Relaxed structures: CaCH2O3Cl

In CaCH2O3Cl, one Cl atom in 4 was replaced by Se, Br or Te. All runs used one cell of 32 atoms, in which the atoms and the lattice relaxed.

CaCH2O3Cl (C2/m), relaxed in PBE (VASP):
{"group": "C2/m", "cell": {"a": 9.867, "b": 7.414, "c": 7.113, "beta": 130.63}, "sites": [["C", "4h", 0, 0.3949, 0.5], ["Ca", "4i", 0.1335, 0, 0.3824], ["Cl", "4i", 0.235, 0, 0.8669], ["H", "8j", 0.0924, 0.2746, 0.0337], ["O", "4g", 0, 0.1911, 0], ["O", "8j", 0.1116, 0.3183, 0.493]]}

CaCH2O3Cl (C2/m), relaxed in PW91 (SIESTA):
{"group": "C2/m", "cell": {"a": 9.845, "b": 7.385, "c": 7.068, "beta": 130.81}, "sites": [["C", "4h", 0, 0.3936, 0.5], ["Ca", "4i", 0.1331, 0, 0.3811], ["Cl", "4i", 0.2391, 0, 0.8729], ["H", "8j", 0.093, 0.2779, 0.0332], ["O", "4g", 0, 0.192, 0], ["O", "8j", 0.1125, 0.3161, 0.4921]]}

Se substituting for Cl in CaCH2O3Cl (C2/m), 1 in 4, spin-polarized, relaxed in r2SCAN (VASP):
32
Lattice="4.5704 0 -5.1933 0 -7.3091 0 -5.3324 0 -5.3826" pbc="T T T"
Ca -1.101 0 -8.501
O -1.897 -4.991 -7.997
C -3.026 -4.429 -7.994
C -3.026 -2.88 -7.994
O -1.897 -2.319 -7.997
O 0.809 -5.964 -7.861
O 0.809 -1.345 -7.861
Ca 0.043 -3.655 -7.321
Cl -2.473 0 -5.953
Cl 2.484 -3.655 -5.843
H -1.288 -5.582 -5.466
H -1.288 -1.727 -5.466
O -5.271 -5.878 -5.355
O -5.271 -1.431 -5.355
H 3.871 -5.275 -5.308
O -0.475 -5.046 -5.321
O -0.475 -2.263 -5.321
H 3.871 -2.034 -5.308
H 0.215 -5.741 -5.198
H -4.507 -5.277 -5.204
H -4.507 -2.032 -5.204
H 0.215 -1.569 -5.198
Cl -3.24 -3.655 -4.7
Se 1.728 0 -4.655
Ca -0.774 -3.655 -3.261
C -2.634 -6.533 -2.671
O -1.508 -5.965 -2.7
O -1.508 -1.345 -2.7
C -2.634 -0.776 -2.671
O 1.176 -4.992 -2.615
O 1.176 -2.317 -2.615
Ca 0.405 0 -1.975

Se substituting for Cl in CaCH2O3Cl (C2/m), 1 in 4, spin-polarized, relaxed in PBE (VASP):
32
Lattice="4.6208 0 -5.3665 0 -7.4019 0 -5.3379 0 -5.5152" pbc="T T T"
Ca -1.07 0 -8.761
O -1.868 -5.044 -8.222
O -1.868 -2.358 -8.222
C 1.983 -6.622 -8.086
O 0.848 -6.051 -8.084
O 0.848 -1.351 -8.084
C 1.983 -0.78 -8.086
Ca 0.082 -3.701 -7.512
Cl -2.418 0 -6.191
Cl 2.564 -3.701 -6.091
H -1.257 -5.675 -5.643
H -1.257 -1.727 -5.643
O -5.276 -5.956 -5.498
H 3.911 -5.355 -5.514
O -0.457 -5.11 -5.469
O -0.457 -2.292 -5.469
H 3.911 -2.047 -5.514
O -5.276 -1.446 -5.498
H 0.248 -5.799 -5.324
H -4.525 -5.331 -5.318
H -4.525 -2.071 -5.318
H 0.248 -1.603 -5.324
Cl -3.282 -3.701 -4.742
Se 1.727 0 -4.72
Ca -0.779 -3.701 -3.365
O -1.505 -6.05 -2.748
O 1.198 -5.044 -2.729
C 2.335 -4.48 -2.715
C 2.335 -2.922 -2.715
O 1.198 -2.357 -2.729
O -1.505 -1.352 -2.748
Ca 0.43 0 -2.029

Br substituting for Cl in CaCH2O3Cl (C2/m), 1 in 4, relaxed in r2SCAN (VASP):
32
Lattice="4.5846 0 -5.2211 0 -7.3519 0 -5.2554 0 -5.332" pbc="T T T"
Ca -1.059 0 -8.493
O -1.833 -5.018 -7.97
O -1.833 -2.334 -7.97
O 0.848 -6.008 -7.866
C -2.96 -4.452 -7.936
C -2.96 -2.9 -7.936
O 0.848 -1.344 -7.866
Ca 0.095 -3.676 -7.311
Cl 2.545 -3.676 -5.888
Cl -2.376 0 -5.937
H -1.145 -5.652 -5.443
H 3.846 -5.334 -5.352
H 3.846 -2.018 -5.352
H -1.145 -1.7 -5.443
O -5.233 -5.937 -5.311
O -0.383 -5.049 -5.294
O -0.383 -2.303 -5.294
O -5.233 -1.414 -5.311
H -4.475 -5.328 -5.16
H -4.475 -2.024 -5.16
H 0.372 -5.664 -5.146
H 0.372 -1.688 -5.146
Cl -3.218 -3.676 -4.663
Br 1.712 0 -4.709
Ca -0.762 -3.676 -3.244
C -2.61 -6.575 -2.674
O -1.483 -6.011 -2.702
O -1.483 -1.341 -2.702
C -2.61 -0.777 -2.674
O 1.168 -5.017 -2.569
O 1.168 -2.335 -2.569
Ca 0.423 0 -1.983

Br substituting for Cl in CaCH2O3Cl (C2/m), 1 in 4, relaxed in PBE (VASP):
32
Lattice="4.6399 0 -5.4065 0 -7.4403 0 -5.2599 0 -5.4697" pbc="T T T"
Ca -1.023 0 -8.767
O -1.801 -5.068 -8.201
C -2.935 -4.5 -8.171
C -2.935 -2.94 -8.171
O -1.801 -2.372 -8.201
O 0.894 -6.091 -8.113
O 0.894 -1.349 -8.113
Ca 0.138 -3.72 -7.516
Cl 2.632 -3.72 -6.155
Cl -2.318 0 -6.187
H -1.12 -5.726 -5.631
H 3.901 -5.4 -5.567
H 3.901 -2.04 -5.567
H -1.12 -1.714 -5.631
O -5.235 -6.009 -5.453
O -0.362 -5.109 -5.454
O -0.362 -2.331 -5.454
O -5.235 -1.431 -5.453
H 0.395 -5.732 -5.285
H -4.484 -5.384 -5.273
H -4.484 -2.057 -5.273
H 0.395 -1.708 -5.285
Br 1.713 0 -4.807
Cl -3.257 -3.72 -4.709
Ca -0.759 -3.72 -3.353
O -1.478 -6.092 -2.761
O -1.478 -1.348 -2.761
C -2.611 -6.66 -2.731
O 1.19 -5.068 -2.67
O 1.19 -2.372 -2.67
C -2.611 -0.78 -2.731
Ca 0.446 0 -2.033

Br substituting for Cl in CaCH2O3Cl (C2/m), 1 in 4, relaxed in PW91 (SIESTA):
32
Lattice="4.6294 0 -5.357 0 -7.4078 0 -5.2477 0 -5.419" pbc="T T T"
Ca -1.018 0 -8.694
O -1.784 -5.063 -8.131
C -2.929 -4.491 -8.096
C -2.929 -2.917 -8.096
O -1.784 -2.344 -8.131
O 0.881 -6.047 -8.031
O 0.881 -1.361 -8.031
Ca 0.135 -3.704 -7.442
Cl 2.64 -3.704 -6.064
Cl -2.3 0 -6.096
H -1.124 -5.726 -5.577
H -1.124 -1.682 -5.577
H 3.882 -5.352 -5.516
H 3.882 -2.056 -5.516
O -5.225 -5.977 -5.402
O -0.361 -5.091 -5.405
O -0.361 -2.316 -5.405
O -5.225 -1.431 -5.402
H 0.404 -5.729 -5.24
H -4.468 -5.335 -5.227
H -4.468 -2.073 -5.227
H 0.404 -1.679 -5.24
Br 1.697 0 -4.792
Cl -3.263 -3.704 -4.7
Ca -0.755 -3.704 -3.33
C -2.604 -6.621 -2.704
O -1.459 -6.049 -2.738
O -1.459 -1.359 -2.738
C -2.604 -0.787 -2.704
O 1.174 -5.063 -2.64
O 1.174 -2.345 -2.64
Ca 0.445 0 -2.006

Te substituting for Cl in CaCH2O3Cl (C2/m), 1 in 4, spin-polarized, relaxed in r2SCAN (VASP):
32
Lattice="4.5605 0 -5.2468 0 -7.3277 0 -5.3965 0 -5.499" pbc="T T T"
Ca -1.11 0 -8.589
O -1.957 -5 -8.121
C -3.088 -4.439 -8.116
C -3.088 -2.889 -8.116
O -1.957 -2.327 -8.121
O 0.793 -5.978 -8.004
O 0.793 -1.349 -8.004
Ca -0.002 -3.664 -7.444
Cl -2.54 0 -6.085
Cl 2.461 -3.664 -5.942
H -1.426 -5.506 -5.573
H -1.426 -1.822 -5.573
O -5.29 -5.876 -5.436
O -0.581 -5.022 -5.44
O -0.581 -2.306 -5.44
O -5.29 -1.452 -5.436
H 0.062 -5.762 -5.324
H -4.515 -5.287 -5.293
H 3.914 -5.262 -5.317
H 3.914 -2.066 -5.317
H -4.515 -2.041 -5.293
H 0.062 -1.565 -5.324
Cl -3.282 -3.664 -4.761
Te 1.717 0 -4.817
Ca -0.779 -3.664 -3.32
C -2.638 -6.549 -2.751
O -1.512 -5.978 -2.78
O -1.512 -1.349 -2.78
C -2.638 -0.778 -2.751
O 1.177 -5 -2.618
O 1.177 -2.328 -2.618
Ca 0.368 0 -1.934

Te substituting for Cl in CaCH2O3Cl (C2/m), 1 in 4, spin-polarized, relaxed in PBE (VASP):
32
Lattice="4.611 0 -5.4117 0 -7.4237 0 -5.4024 0 -5.625" pbc="T T T"
Ca -1.072 0 -8.834
C -3.064 -4.491 -8.351
C -3.064 -2.933 -8.351
O -1.927 -5.055 -8.339
O -1.927 -2.368 -8.339
O 0.831 -6.069 -8.204
O 0.831 -1.355 -8.204
Ca 0.028 -3.712 -7.619
Cl -2.485 0 -6.323
Cl 2.532 -3.712 -6.174
H -1.399 -5.607 -5.735
H -1.399 -1.816 -5.735
O -5.29 -5.954 -5.586
O -0.571 -5.087 -5.571
O -0.571 -2.337 -5.571
O -5.29 -1.469 -5.586
H 3.953 -5.351 -5.524
H 3.953 -2.072 -5.524
H 0.096 -5.816 -5.44
H -4.534 -5.334 -5.407
H -4.534 -2.089 -5.407
H 0.096 -1.608 -5.44
Te 1.735 0 -4.913
Cl -3.325 -3.712 -4.789
Ca -0.79 -3.712 -3.406
C -2.642 -6.642 -2.777
O -1.51 -6.068 -2.806
O -1.51 -1.356 -2.806
C -2.642 -0.782 -2.777
O 1.2 -5.055 -2.741
O 1.2 -2.368 -2.741
Ca 0.402 0 -1.995
